Relaxed structures: WN

In WN, a fraction x of the W atoms was replaced by Ta. Every composition used one cell of 8 atoms with 4 of these sites, and the atoms and the lattice relaxed.

WN (I41md), relaxed in HISS:
{"group": "I4_1md", "cell": {"a": 2.853, "c": 9.748}, "sites": [["N", "4a", 0, 0, 0.3286], ["W", "4a", 0, 0, 0.754]]}

TaW3N4 (C2), relaxed in PBEsol:
{"group": "C2", "cell": {"a": 4.057, "b": 9.911, "c": 4.055, "beta": 90.15}, "sites": [["N", "2a", 0, 0.4199, 0], ["N", "2b", 0, 0.9203, 0.5], ["N", "4c", 0.2433, 0.171, 0.2425], ["Ta", "2a", 0, 0.0001, 0], ["W", "2b", 0, 0.4936, 0.5], ["W", "4c", 0.2457, 0.7469, 0.2522]]}

TaW3N4 (C2), relaxed in r2SCAN+SOC:
{"group": "C2", "cell": {"a": 4.071, "b": 9.971, "c": 4.069, "beta": 90.15}, "sites": [["N", "2a", 0, 0.4198, 0], ["N", "2b", 0, 0.9206, 0.5], ["N", "4c", 0.2419, 0.1709, 0.2408], ["Ta", "2a", 0, 0.0004, 0], ["W", "2b", 0, 0.4931, 0.5], ["W", "4c", 0.2445, 0.7469, 0.253]]}

TaW3N4 (C2), relaxed in HSE06:
{"group": "C2", "cell": {"a": 4.056, "b": 9.93, "c": 4.05, "beta": 90.12}, "sites": [["N", "2a", 0, 0.4194, 0], ["N", "2b", 0, 0.9204, 0.5], ["N", "4c", 0.24, 0.1711, 0.2394], ["Ta", "2a", 0, 0.0008, 0], ["W", "2b", 0, 0.4925, 0.5], ["W", "4c", 0.2433, 0.7472, 0.254]]}

TaWN2 (Pc), relaxed in r2SCAN:
{"group": "Pc", "cell": {"a": 4.075, "b": 4.076, "c": 5.441, "beta": 112.02}, "sites": [["N", "2a", 0.4166, 0.3789, 0.3399], ["N", "2a", 0.9225, 0.1297, 0.8389], ["Ta", "2a", 0.9979, 0.3736, 0.4991], ["W", "2a", 0.4978, 0.1262, 0.9917]]}

TaWN2 (Pc), relaxed in PBEsol:
{"group": "Pc", "cell": {"a": 4.059, "b": 4.06, "c": 5.41, "beta": 112.03}, "sites": [["N", "2a", 0.0779, 0.129, 0.161], ["N", "2a", 0.5828, 0.3783, 0.6602], ["Ta", "2a", 0.002, 0.3738, 0.5011], ["W", "2a", 0.5024, 0.1259, 0.008]]}

TaWN2 (Pc), relaxed in r2SCAN+SOC:
{"group": "Pc", "cell": {"a": 4.074, "b": 4.074, "c": 5.443, "beta": 112.03}, "sites": [["N", "2a", 0.4165, 0.3789, 0.3397], ["N", "2a", 0.9224, 0.1296, 0.8387], ["Ta", "2a", 0.998, 0.3737, 0.4993], ["W", "2a", 0.4979, 0.1261, 0.9918]]}

TaWN2 (Pc), relaxed in HISS:
{"group": "Pc", "cell": {"a": 4.041, "b": 4.043, "c": 5.414, "beta": 111.99}, "sites": [["N", "2a", 0.4161, 0.3789, 0.3393], ["N", "2a", 0.9219, 0.1296, 0.838], ["Ta", "2a", 0.9981, 0.3735, 0.4992], ["W", "2a", 0.4986, 0.1263, 0.993]]}

TaWN2 (Pc), relaxed in HSE06:
{"group": "Pc", "cell": {"a": 4.057, "b": 4.058, "c": 5.424, "beta": 112.0}, "sites": [["N", "2a", 0.4165, 0.3789, 0.3397], ["N", "2a", 0.9223, 0.1296, 0.8386], ["Ta", "2a", 0.998, 0.3736, 0.499], ["W", "2a", 0.4981, 0.1262, 0.9922]]}

Ta3WN4 (C2), relaxed in PBEsol:
{"group": "C2", "cell": {"a": 4.069, "b": 10.13, "c": 4.068, "beta": 90.01}, "sites": [["N", "2a", 0, 0.4196, 0], ["N", "2b", 0, 0.9185, 0.5], ["N", "4c", 0.2486, 0.1686, 0.753], ["Ta", "2a", 0, 0.9995, 0], ["Ta", "4c", 0.2486, 0.749, 0.7501], ["W", "2b", 0, 0.4969, 0.5]]}

Ta3WN4 (C2), relaxed in r2SCAN+SOC:
{"group": "C2", "cell": {"a": 4.084, "b": 10.182, "c": 4.084, "beta": 90.01}, "sites": [["N", "2a", 0, 0.4195, 0], ["N", "2b", 0, 0.9185, 0.5], ["N", "4c", 0.2483, 0.1686, 0.753], ["Ta", "2a", 0, 0.9992, 0], ["Ta", "4c", 0.2483, 0.749, 0.7502], ["W", "2b", 0, 0.4971, 0.5]]}

Ta3WN4 (C2), relaxed in HSE06:
{"group": "C2", "cell": {"a": 4.07, "b": 10.159, "c": 4.068, "beta": 90.18}, "sites": [["N", "2a", 0, 0.5813, 0], ["N", "2b", 0, 0.0799, 0.5], ["N", "4c", 0.2482, 0.3318, 0.7463], ["Ta", "2b", 0, 0.5006, 0.5], ["Ta", "4c", 0.2482, 0.7511, 0.7497], ["W", "2a", 0, 0.0027, 0]]}

TaN (I41md), relaxed in r2SCAN:
{"group": "I4_1md", "cell": {"a": 2.901, "c": 10.239}, "sites": [["N", "4a", 0, 0, 0.3321], ["Ta", "4a", 0, 0, 0.7505]]}

TaN (I41md), relaxed in r2SCAN+SOC:
{"group": "I4_1md", "cell": {"a": 2.9, "c": 10.236}, "sites": [["N", "4a", 0, 0, 0.3321], ["Ta", "4a", 0, 0, 0.7505]]}

TaN (I41md), relaxed in HISS:
{"group": "I4_1md", "cell": {"a": 2.884, "c": 10.175}, "sites": [["N", "4a", 0, 0, 0.332], ["Ta", "4a", 0, 0, 0.7506]]}
